Relaxed structures: In4AlGaN6

In In4AlGaN6, every In atom was replaced by Y or Sb. Each began in the structure of In4AlGaN6, and the atoms and the lattice relaxed within its symmetry.

In4AlGaN6 (Cm), relaxed in r2SCAN:
{"group": "Cm", "cell": {"a": 12.585, "b": 3.391, "c": 8.066, "beta": 104.77}, "sites": [["Al", "2a", 0.054, 0.5, 0.1073], ["Ga", "2a", 0.1114, 0.5, 0.7321], ["In", "2a", 0.2158, 0, 0.4468], ["In", "2a", 0.2711, 0, 0.0537], ["In", "2a", 0.3963, 0.5, 0.7821], ["In", "2a", 0.4496, 0.5, 0.3838], ["N", "2a", 0.0011, 0.5, 0.866], ["N", "2a", 0.0949, 0, 0.5967], ["N", "2a", 0.1327, 0, 0.1731], ["N", "2a", 0.2557, 0.5, 0.8895], ["N", "2a", 0.3201, 0.5, 0.5114], ["N", "2a", 0.4374, 0, 0.2175]]}

Y4AlGaN6 (Cm), relaxed in PBE:
{"group": "Cm", "cell": {"a": 12.623, "b": 3.621, "c": 8.301, "beta": 99.98}, "sites": [["Al", "2a", 0.0446, 0.5, 0.1111], ["Ga", "2a", 0.1207, 0.5, 0.7385], ["N", "2a", 0.0088, 0.5, 0.8816], ["N", "2a", 0.0872, 0, 0.6092], ["N", "2a", 0.1169, 0, 0.1924], ["N", "2a", 0.2608, 0.5, 0.8803], ["N", "2a", 0.3231, 0.5, 0.5096], ["N", "2a", 0.4186, 0, 0.2093], ["Y", "2a", 0.2238, 0, 0.4551], ["Y", "2a", 0.2602, 0, 0.0367], ["Y", "2a", 0.4184, 0.5, 0.7712], ["Y", "2a", 0.4569, 0.5, 0.3651]]}

Sb4AlGaN6 (Cm), relaxed in PBE:
{"group": "Cm", "cell": {"a": 14.666, "b": 3.276, "c": 10.262, "beta": 105.48}, "sites": [["Al", "2a", 0.0679, 0.5, 0.0054], ["Ga", "2a", 0.1431, 0.5, 0.7768], ["N", "2a", 0.008, 0.5, 0.8127], ["N", "2a", 0.0574, 0, 0.0844], ["N", "2a", 0.1757, 0, 0.7084], ["N", "2a", 0.1968, 0.5, 0.99], ["N", "2a", 0.3295, 0.5, 0.6005], ["N", "2a", 0.3928, 0, 0.1015], ["Sb", "2a", 0.2361, 0, 0.5461], ["Sb", "2a", 0.2526, 0, 0.1204], ["Sb", "2a", 0.4092, 0.5, 0.8042], ["Sb", "2a", 0.4709, 0.5, 0.2095]]}

Y4AlGaN6 (Cm), held on the lattice of In4AlGaN6, relaxed in r2SCAN:
{"group": "Cm", "cell": {"a": 12.583, "b": 3.39, "c": 8.067, "beta": 104.76}, "sites": [["Al", "2a", 0.0459, 0.5, 0.1276], ["Ga", "2a", 0.1199, 0.5, 0.7242], ["N", "2a", 0.0395, 0.5, 0.8981], ["N", "2a", 0.081, 0, 0.6067], ["N", "2a", 0.112, 0, 0.2107], ["N", "2a", 0.2673, 0.5, 0.8599], ["N", "2a", 0.3296, 0.5, 0.5137], ["N", "2a", 0.4093, 0, 0.1811], ["Y", "2a", 0.2223, 0, 0.4746], ["Y", "2a", 0.2382, 0, 0.0188], ["Y", "2a", 0.4277, 0.5, 0.7877], ["Y", "2a", 0.4475, 0.5, 0.357]]}

Y4AlGaN6 (Cm), held on the lattice of In4AlGaN6, relaxed in PBE:
{"group": "Cm", "cell": {"a": 12.706, "b": 3.424, "c": 8.147, "beta": 104.85}, "sites": [["Al", "2a", 0.0456, 0.5, 0.1251], ["Ga", "2a", 0.1202, 0.5, 0.7268], ["N", "2a", 0.0334, 0.5, 0.8933], ["N", "2a", 0.0833, 0, 0.605], ["N", "2a", 0.1132, 0, 0.2069], ["N", "2a", 0.2676, 0.5, 0.8662], ["N", "2a", 0.3284, 0.5, 0.5121], ["N", "2a", 0.4114, 0, 0.1862], ["Y", "2a", 0.2216, 0, 0.47], ["Y", "2a", 0.2422, 0, 0.0237], ["Y", "2a", 0.4247, 0.5, 0.7851], ["Y", "2a", 0.4484, 0.5, 0.3597]]}
